Relaxed structures from a DFT study of Sn on Se's site in MoSe2 (P63/mmc)

They can include metastable forms and reference structures, such as a clean host or a free molecule. Learned potentials proposed many of the starting structures, and made any amorphous part.

A periodic cell (Mo18Se35Sn, charge -1, net moment 1 μB), relaxed in DD-RSH-CAM:
54
Lattice="9.916 0 0 4.958 8.5875 0 0 0 13.0926" pbc="T T T"
Se 1.652 0.955 1.63
Se 4.959 0.95 1.628
Se 8.267 0.955 1.631
Se 3.308 3.816 1.627
Se 6.615 3.815 1.625
Se 9.919 3.811 1.63
Se 4.961 6.679 1.624
Se 8.265 6.677 1.628
Se 11.569 6.678 1.628
Mo 3.306 1.905 3.264
Mo 6.605 1.905 3.262
Mo 9.914 1.903 3.274
Mo 4.959 4.768 3.26
Mo 8.26 4.764 3.263
Mo 11.57 4.766 3.264
Mo 6.608 7.626 3.263
Mo 9.915 7.627 3.269
Mo 13.22 7.623 3.261
Se 8.259 0.949 4.905
Se 1.657 0.951 4.904
Se 4.96 0.952 4.905
Se 3.316 3.819 4.903
Se 6.608 3.817 4.903
Se 9.918 3.814 4.904
Se 4.96 6.673 4.903
Se 8.266 6.676 4.904
Se 11.572 6.678 4.905
Sn 9.903 1.872 7.739
Se 3.292 1.916 8.186
Se 6.617 1.903 8.179
Se 8.28 4.734 8.209
Se 11.569 4.734 8.196
Se 4.962 4.772 8.206
Se 9.913 7.625 8.206
Se 6.6 7.668 8.208
Se 13.22 7.651 8.186
Mo 4.964 0.962 9.834
Mo 3.315 3.809 9.836
Mo 6.617 3.794 9.829
Mo 4.952 6.695 9.824
Mo 8.263 6.676 9.835
Mo 11.58 6.673 9.831
Mo 1.69 0.993 9.873
Mo 8.242 0.964 9.856
Mo 9.948 3.818 9.881
Se 3.331 1.916 11.493
Se 6.597 1.909 11.483
Se 9.915 1.902 11.462
Se 4.966 4.777 11.454
Se 8.259 4.767 11.48
Se 11.589 4.776 11.491
Se 6.605 7.631 11.471
Se 9.915 7.624 11.453
Se 13.22 7.624 11.474

A periodic cell (Mo18Se35Sn), relaxed in DD-RSH-CAM:
54
Lattice="9.916 0 0 4.958 8.5875 0 0 0 13.0926" pbc="T T T"
Se 1.654 0.955 1.618
Se 4.958 0.951 1.617
Se 8.264 0.955 1.619
Se 3.311 3.821 1.616
Se 6.612 3.819 1.613
Se 9.919 3.814 1.619
Se 4.96 6.68 1.613
Se 8.266 6.679 1.616
Se 11.568 6.68 1.618
Mo 3.307 1.91 3.25
Mo 6.6 1.91 3.248
Mo 6.609 7.624 3.249
Mo 13.22 7.622 3.25
Mo 9.913 1.901 3.258
Mo 4.96 4.771 3.251
Mo 8.257 4.767 3.251
Mo 11.572 4.767 3.252
Mo 9.913 7.629 3.259
Se 1.664 0.948 4.882
Se 8.251 0.948 4.88
Se 4.958 0.956 4.893
Se 3.316 3.821 4.891
Se 6.608 3.82 4.892
Se 9.917 3.819 4.882
Se 4.961 6.676 4.893
Se 8.264 6.677 4.894
Se 11.572 6.678 4.894
Sn 9.864 1.853 7.603
Se 3.285 1.934 8.177
Se 6.611 1.904 8.164
Se 8.304 4.697 8.215
Se 11.572 4.715 8.183
Se 4.957 4.771 8.212
Se 9.914 7.627 8.189
Se 6.587 7.707 8.213
Se 13.212 7.66 8.174
Mo 4.958 0.968 9.821
Mo 8.238 0.976 9.85
Mo 3.285 3.802 9.844
Mo 6.624 3.781 9.823
Mo 4.94 6.714 9.813
Mo 8.269 6.676 9.813
Mo 11.576 6.665 9.816
Mo 1.686 1.061 9.883
Mo 10.001 3.76 9.888
Se 4.97 4.785 11.438
Se 9.91 7.621 11.436
Se 3.328 1.906 11.507
Se 6.593 1.904 11.48
Se 9.904 1.888 11.497
Se 8.286 4.758 11.459
Se 11.571 4.778 11.499
Se 13.211 7.628 11.463
Se 6.613 7.652 11.453

A periodic cell (Mo18Se35Sn, charge +1, net moment 3 μB), relaxed in DD-RSH-CAM:
54
Lattice="9.916 0 0 4.958 8.5875 0 0 0 13.0926" pbc="T T T"
Se 1.66 0.95 1.649
Se 8.258 0.951 1.649
Se 9.918 3.823 1.648
Se 4.958 0.954 1.657
Se 3.306 3.816 1.655
Se 6.61 3.816 1.653
Se 4.958 6.676 1.653
Se 8.263 6.678 1.656
Se 11.569 6.679 1.656
Mo 3.303 1.906 3.296
Mo 6.606 1.906 3.294
Mo 9.914 1.904 3.273
Mo 4.954 4.765 3.294
Mo 8.256 4.763 3.292
Mo 11.568 4.766 3.295
Mo 6.604 7.625 3.292
Mo 9.913 7.629 3.295
Mo 13.22 7.625 3.293
Se 1.639 0.96 4.916
Se 4.96 0.954 4.927
Se 8.278 0.961 4.915
Se 3.31 3.818 4.927
Se 6.61 3.818 4.927
Se 9.916 3.8 4.916
Se 4.96 6.675 4.927
Se 8.264 6.678 4.926
Se 11.571 6.679 4.927
Sn 9.916 1.903 7.618
Se 3.287 1.907 8.148
Se 6.625 1.912 8.146
Se 8.264 4.758 8.15
Se 11.561 4.752 8.148
Se 6.602 7.637 8.149
Se 13.234 7.639 8.146
Se 4.961 4.771 8.169
Se 9.912 7.628 8.155
Mo 1.656 0.947 9.822
Mo 4.963 0.961 9.784
Mo 8.28 0.962 9.81
Mo 3.294 3.809 9.787
Mo 6.634 3.809 9.788
Mo 9.914 3.826 9.824
Mo 4.964 6.702 9.788
Mo 8.263 6.679 9.794
Mo 11.578 6.679 9.785
Se 3.314 1.905 11.44
Se 6.611 1.901 11.436
Se 9.917 1.907 11.43
Se 4.963 4.772 11.412
Se 11.572 4.777 11.443
Se 6.616 7.627 11.45
Se 9.918 7.632 11.414
Se 13.216 7.634 11.437
Se 8.261 4.776 11.451
